Relaxed structures: WGeAs

Films of WGeAs were cut with (010), (100) or (110) faces. Each has the bulk's composition, and bare surfaces. Indices refer to the conventional cell of the ordered crystal (C2/m). The in-plane lattice was held at the bulk's, and all atoms relaxed.

WGeAs (C2/m), relaxed in r2SCAN:
{"group": "C2/m", "cell": {"a": 9.226, "b": 3.301, "c": 7.685, "beta": 120.13}, "sites": [["As", "4i", 0.1436, 0, 0.5347], ["Ge", "4i", 0.1055, 0.5, 0.8999], ["W", "4i", 0.1543, 0, 0.2009]]}

WGeAs (C2/m), relaxed in PBEsol:
{"group": "C2/m", "cell": {"a": 9.225, "b": 3.26, "c": 7.639, "beta": 120.04}, "sites": [["As", "4i", 0.1436, 0, 0.534], ["Ge", "4i", 0.1044, 0.5, 0.8956], ["W", "4i", 0.1541, 0, 0.2002]]}

The (010) surface of WGeAs (C2/m), 9.8 Å film, relaxed in r2SCAN:
36
Lattice="8.546 -0.027 0 -2.7242 7.1861 0 0 0 21.1585" pbc="T T F"
As 5.156 0.906 6.318
As 0.665 6.253 6.318
Ge 0.442 1.675 6.601
Ge 5.379 5.484 6.601
W 4.205 3.248 6.661
W 1.617 3.911 6.661
W 7.108 0.36 8.077
As 6.229 2.803 8.079
As -0.408 4.356 8.079
W -1.287 6.799 8.077
Ge 2.57 2 8.173
Ge 3.251 5.16 8.173
As 5.217 0.769 9.731
Ge 0.33 1.484 9.739
Ge 5.491 5.675 9.739
As 0.604 6.391 9.731
W 4.338 3.231 9.78
W 1.483 3.928 9.78
W 7.118 0.322 11.378
Ge 2.58 2.096 11.42
As 6.24 2.784 11.427
As -0.418 4.375 11.427
Ge 3.241 5.064 11.42
W -1.297 6.838 11.378
Ge 0.341 1.58 12.985
Ge 5.481 5.579 12.985
As 5.227 0.75 13.079
W 4.348 3.193 13.082
W 1.473 3.966 13.082
As 0.594 6.409 13.079
W 7.252 0.304 14.498
W -1.43 6.855 14.498
Ge 2.468 1.905 14.557
Ge 3.353 5.254 14.557
As 6.301 2.647 14.84
As -0.479 4.512 14.84

The (010) surface of WGeAs (C2/m), 9.8 Å film, relaxed in PBEsol:
36
Lattice="8.5392 -0.002 0 -2.7012 7.1452 0 0 0 21.1585" pbc="T T F"
As 5.148 0.924 6.384
As 0.69 6.219 6.384
Ge 0.402 1.67 6.668
W 4.203 3.263 6.701
W 1.635 3.88 6.701
Ge 5.436 5.473 6.668
W 7.098 0.382 8.112
As 6.229 2.811 8.111
As -0.391 4.333 8.111
W -1.26 6.761 8.112
Ge 2.606 1.966 8.203
Ge 3.232 5.177 8.203
As 5.208 0.787 9.748
Ge 0.319 1.505 9.739
Ge 5.519 5.638 9.739
As 0.63 6.356 9.748
W 4.335 3.237 9.793
W 1.503 3.907 9.793
W 7.123 0.333 11.366
Ge 2.6 2.067 11.42
As 6.25 2.782 11.411
As -0.412 4.361 11.411
Ge 3.238 5.077 11.42
W -1.285 6.81 11.366
As 5.229 0.759 13.047
Ge 0.313 1.605 12.955
W 4.36 3.187 13.046
W 1.478 3.956 13.046
Ge 5.525 5.538 12.955
As 0.609 6.384 13.047
W 7.255 0.307 14.457
Ge 2.517 1.902 14.491
Ge 3.321 5.241 14.491
W -1.417 6.837 14.457
As 6.31 2.646 14.774
As -0.472 4.498 14.774

The (100) surface of WGeAs (C2/m), 12.0 Å film, relaxed in r2SCAN:
18
Lattice="7.6851 0 0 0 3.2996 0 0 0 23.2998" pbc="T T F"
Ge 1.179 1.65 6.6
As 4.266 0 6.743
W 6.915 0 6.995
W 3.154 1.65 8.413
As 5.722 1.65 8.438
Ge 1.08 0 8.823
Ge 3.596 0 10.487
As 6.57 1.65 10.805
W 1.507 1.65 10.892
W 5.471 0 12.408
As 0.408 0 12.495
Ge 3.383 1.65 12.813
Ge 5.898 1.65 14.477
As 1.256 0 14.862
W 3.825 0 14.886
W 0.063 1.65 16.305
As 2.712 1.65 16.557
Ge 5.799 0 16.7

The (100) surface of WGeAs (C2/m), 12.0 Å film, relaxed in PBEsol:
18
Lattice="7.6387 0 0 0 3.2594 0 0 0 23.2998" pbc="T T F"
Ge 1.185 1.63 6.584
As 4.22 0 6.73
W 6.858 0 6.981
W 3.115 1.63 8.427
As 5.668 1.63 8.444
Ge 1.034 0 8.832
Ge 3.601 0 10.481
As 6.537 1.63 10.79
W 1.5 1.63 10.886
W 5.437 0 12.413
As 0.399 0 12.51
Ge 3.335 1.63 12.819
Ge 5.903 1.63 14.468
As 1.268 0 14.856
W 3.821 0 14.873
W 0.078 1.63 16.319
As 2.717 1.63 16.57
Ge 5.751 0 16.716

The (110) surface of WGeAs (C2/m), 12.1 Å film, relaxed in r2SCAN:
24
Lattice="4.8998 0.0065 0 -1.2774 6.7714 0 0 0 24.4499" pbc="T T F"
Ge 0.744 1.113 6.679
As -0.625 4.066 7.042
W 3.212 1.803 7.313
As 1.77 3.838 7.979
W 3.136 6.124 8.239
Ge 1.963 0.073 8.856
Ge 4.569 1.667 9.544
W 2.099 2.452 10.216
As 3.402 4.694 10.257
As 0.752 4.411 11.143
W 2.061 6.683 11.179
Ge 0.903 0.717 11.908
Ge 3.449 2.225 12.542
W 1.013 3.031 13.271
As 2.322 5.303 13.307
W 2.252 0.491 14.234
As -0.328 5.02 14.192
Ge -0.218 1.276 14.906
Ge 2.388 2.869 15.594
W -0.063 3.59 16.211
As 1.304 5.876 16.471
W 1.14 1.139 17.137
As 3.699 5.648 17.407
Ge 3.607 1.829 17.771

The (110) surface of WGeAs (C2/m), 12.1 Å film, relaxed in PBEsol:
24
Lattice="4.8921 -0.0011 0 -1.2859 6.7349 0 0 0 24.4499" pbc="T T F"
Ge 0.711 1.174 6.73
As -0.665 4.068 7.107
W 3.167 1.798 7.367
As 1.726 3.835 8.036
W 3.086 6.117 8.274
Ge 1.922 0.056 8.899
Ge 4.547 1.694 9.575
W 2.08 2.439 10.242
As 3.37 4.667 10.274
As 0.735 4.395 11.155
W 2.039 6.651 11.188
Ge 0.89 0.685 11.911
Ge 3.45 2.234 12.539
W 1.015 3.003 13.262
As 2.32 5.259 13.295
W 2.26 0.48 14.208
As -0.316 4.987 14.176
Ge -0.207 1.225 14.875
Ge 2.418 2.863 15.551
W -0.032 3.537 16.176
As 1.328 5.819 16.414
W 1.173 1.121 17.082
As 3.719 5.586 17.343
Ge 3.629 1.745 17.72
